Crystal record: NbRuGa2 (I-4m2)

This crystal was built from NbRuAl2 (I-4m2; itself made from NbAl3 by substitution) by replacing Al by Ga.

Method
The geometry is from PBEsol (420 eV cutoff) under symmetry constraints. Values from the machine-learned potential PET-OMat-S follow a separate relaxation.

Computing times, on virtual CPUs of a shared Intel Xeon (Granite Rapids) server
Method | k-points | One run
PBEsol | 10×10×10 | 51 s on 1 CPU
PET-OMat-S | n/a | 1.4 s on 1 CPU
One run is the wall time to compute the 4-atom cell from scratch, at fixed geometry with those k-points, plus any analysis of its bands, orbitals and charges, which differs between methods.

The density of states is a broadened average over interpolated bands, and can be 20% or more from the value at the Fermi level itself. The Fermi velocity is from interpolated bands, which at times puts it 10 to 20% too low.

Structure
data_NbRuGa2
_symmetry_space_group_name_H-M 'I-4m2'
_symmetry_Int_Tables_number 119
_cell_length_a 3.871
_cell_length_b 3.871
_cell_length_c 7.947
_cell_angle_alpha 90
_cell_angle_beta 90
_cell_angle_gamma 90
loop_
_atom_site_label
_atom_site_fract_x
_atom_site_fract_y
_atom_site_fract_z
Ga1 0 0 0.5
Ga2 0 0.5 0.25
Nb1 0 0 0
Ru1 0.5 0 0.25

Properties
Property | Method and value
Formation energy (eV/atom) | PBEsol gives −0.237, PET-OMat-S gives −0.186
Volume per atom (Å³) | PBEsol gives 14.88, PET-OMat-S gives 15.46
Bulk modulus (GPa) | PET-OMat-S gives 161
Density of states at E_F (states/eV per atom) | PBEsol gives 0.52
Highest phonon at Γ (cm⁻¹) | PBEsol gives 243, PET-OMat-S gives 234
Mean Fermi velocity (10⁵ m/s) | PBEsol gives 3.9

It has no band gap in PBEsol, and the states at the Fermi level are mainly Ru d and Nb d.

Stability
At 0 K, PBEsol finds no imaginary vibration at the zone centre, though PET-OMat-S finds it unstable, with imaginary vibration in a supercell of 32 atoms (down to 56i cm⁻¹).